Crystal record: Sr2AgTl (P21/m)

This crystal was built from Sr2AgAl (P21/m) by replacing Al by Tl.

Method
The DFT code relaxed the cell in r2SCAN, with the DFT code's soft PAW datasets, plane waves to 500 eV, Gaussian smearing of 0.1 eV. A copy was also relaxed with the hybrid HSE06, PBEsol and the machine-learned potential PET-OMat-S.

Computing times, on virtual CPUs of a shared AMD EPYC server
Method | k-points | One run
r2SCAN | 7×9×5 | 2.5 min on 1 CPU
PBEsol | 7×9×5 | 94 s on 1 CPU
r2SCAN (second run) | 7×9×5 | 58 s on 2 CPUs
HSE06 | 6×7×4 | 58 s on 8 CPUs
PET-OMat-S | n/a | under 1 s on 1 CPU
One run is the wall time to compute the 8-atom cell from scratch, at fixed geometry with those k-points, plus any analysis of its bands, orbitals and charges, which differs between methods.

HSE06 tends to make a metal's bands too wide and its moments too large, so a GGA is often nearer to measurement. The density of states is a broadened average over interpolated bands, and can be 20% or more from the value at the Fermi level itself.

Properties
Property | r2SCAN | HSE06 | PBEsol | PET-OMat-S
Formation energy (eV/atom) | −0.355 | −0.322 | −0.316 | −0.327
Volume per atom (Å³) | 34.16 | 35.23 | 32.82 | 34.86
Bulk modulus (GPa) | 28 | n/a | 24 | 25
Density of states at E_F (states/eV per atom) | 0.74 | 0.56 | 0.87 | n/a
Shear modulus (GPa) | 7 | n/a | 6 | 10
Debye temperature from elasticity (K) | 110 | n/a | 100 | 137
Highest phonon at Γ (cm⁻¹) | n/a | n/a | 120 | 108

It has no band gap in r2SCAN. It has none in HSE06 either.

Stability
At 0 K, PBEsol finds no imaginary vibration at the zone centre.

Structure
Monoclinic, P21/m (No. 11), with a = 6.380 Å, b = 4.883 Å, c = 9.257 Å, β = 108.6°
Tl 2e (0.860, 1/4, 0.215)
Sr 2e (0.216, 3/4, 0.433), 2e (0.295, 1/4, 0.073)
Ag 2e (0.346, 1/4, 0.716)